Relaxed structures: W2S3Se

In strained W2S3Se, one W atom in 8 (next to 6 S) was replaced by V, Fe or Sb. All runs used one cell of 24 atoms, in which the atoms and the lattice normal to the strained plane relaxed.

W2S3Se (P3m1), under +1% of biaxial strain in the (0001) plane, relaxed in PBE+D3(BJ):
{"group": "P3m1", "cell": {"a": 3.216, "c": 12.258}, "sites": [["S", "1a", 0, 0, 0.117], ["S", "1c", "2/3", "1/3", 0.6258], ["S", "1c", "2/3", "1/3", 0.8792], ["Se", "1a", 0, 0, 0.3829], ["W", "1a", 0, 0, 0.7524], ["W", "1c", "2/3", "1/3", 0.2427]]}

V substituting for W (next to 6 S) in W2S3Se (P3m1), under +1% of biaxial strain in the (0001) plane, 1 in 8, relaxed in PBE+D3(BJ):
{"group": "P3m1", "cell": {"a": 6.432, "c": 12.101}, "sites": [["S", "1a", 0, 0, 0.1156], ["S", "1b", "1/3", "2/3", 0.6254], ["S", "1b", "1/3", "2/3", 0.8796], ["S", "3d", 0.3271, 0.1636, 0.8772], ["S", "3d", 0.3273, 0.1637, 0.6275], ["S", "3d", 0.5001, 0.0002, 0.1155], ["Se", "1a", 0, 0, 0.3845], ["Se", "3d", 0.5001, 0.0002, 0.3846], ["V", "1a", 0, 0, 0.7526], ["W", "1b", "1/3", "2/3", 0.2424], ["W", "3d", 0.3333, 0.1667, 0.2424], ["W", "3d", 0.5003, 0.0007, 0.7526]]}

Fe substituting for W (next to 6 S) in W2S3Se (P3m1), under +1% of biaxial strain in the (0001) plane, 1 in 8, spin-polarized, relaxed in PBE+D3(BJ):
{"group": "P3m1", "cell": {"a": 6.432, "c": 12.18}, "sites": [["Fe", "1a", 0, 0, 0.7523], ["S", "1a", 0, 0, 0.1163], ["S", "1b", "1/3", "2/3", 0.6252], ["S", "1b", "1/3", "2/3", 0.8802], ["S", "3d", 0.3245, 0.1623, 0.8753], ["S", "3d", 0.3256, 0.1628, 0.6294], ["S", "3d", 0.5002, 0.0003, 0.1161], ["Se", "1a", 0, 0, 0.3837], ["Se", "3d", 0.5001, 0.0001, 0.3838], ["W", "1b", "1/3", "2/3", 0.2425], ["W", "3d", 0.0011, 0.5006, 0.7526], ["W", "3d", 0.3333, 0.1666, 0.2426]]}
